Crystal record: Mn4NiPd5Cu2 (I4/mmm)

This crystal was built from Mn2Pd3Cu (P4/mmm) by replacing 16.7% of the Pd by Ni in an ordered pattern.

VASP relaxed the cell in r2SCAN, with PBE PAW potentials (Mn_pv, Ni, Cu, Pd), a 500 eV cutoff, Gaussian smearing of 0.1 eV. That geometry also served for N12 (VASP). A copy was also relaxed with PBEsol (Quantum ESPRESSO) and the machine-learned potential MACE-MPA-0.

Computing times, on virtual CPUs of a shared Intel Xeon server
Method | k-points | One run
r2SCAN (VASP) | 7×7×7 | not given
PBEsol (Quantum ESPRESSO) | 7×7×7 | 4.6 min on 16 CPUs
N12 (VASP) | 7×7×7 | not given
MACE-MPA-0 | n/a | under 1 s on 1 CPU
PBEsol+DMFT (w2dynamics) | 8×8×8 | not given
One run is the wall time to compute the 12-atom cell from scratch, at fixed geometry with those k-points, plus any analysis of its bands, orbitals and charges, which differs between methods. DMFT's k-points and times are for primitive cells, which can have fewer atoms, and one run covers its bands and all the iterations of its loop.

A machine-learned potential finds that this structure, once disturbed, distorts and gains at least 6 meV per atom. The formation energy's elemental references include antiferromagnetic fcc Mn. N12 is a nonseparable gradient functional of the Minnesota family, fitted to molecules and solids. The density of states is a broadened average over interpolated bands, and can be 20% or more from the value at the Fermi level itself. The spins were started parallel, and another order may lie lower.

The crystal is tetragonal (I4/mmm). Its primitive cell in POSCAR format:
Mn4NiPd5Cu2
1.0
-3.0749 3.0749 0
-3.0749 -3.0749 0
3.0749 0 8.9007
Mn Cu Ni Pd
4 2 1 5
Direct
0.084 0.084 0.168
0.584 0.584 0.168
0.416 0.416 0.832
0.916 0.916 0.832
0.25 0.25 0.5
0.75 0.75 0.5
0 0.5 0
0.5 0 0
0.1679 0.6679 0.3357
0.6698 0.1698 0.3395
0.3302 0.8302 0.6605
0.8321 0.3321 0.6643

At 0 K, MACE-MPA-0 finds no imaginary vibration in a supercell of 48 atoms.

Property | r2SCAN | PBEsol | MACE-MPA-0 | N12
Formation energy (eV/atom) | −0.350 | −0.104 | −0.173 | n/a
Spin moment per atom (μB) | 1.55 | 1.47 | n/a | 1.45
Volume per atom (Å³) | 14.03 | 13.49 | 14.37 | n/a
Bulk modulus (GPa) | n/a | n/a | 146 | n/a
Density of states within 0.4 eV of E_F (states/eV per atom) | 0.32 | 0.47 | n/a | 0.48

It has no band gap in r2SCAN. Dynamical mean-field theory (PBEsol+DMFT in w2dynamics; U = 6 eV and J = 0.76 eV on Mn d; U = 8.5 eV and J = 0.93 eV on Ni d; U = 5.1 eV and J = 0.7 eV on Pd d) describes the paramagnet at 600 K. Such results depend on U and J. The paramagnet is a bad metal with frozen moments, and no quasiparticles at the Fermi level. It has unscreened d moments of up to 4.0 μB.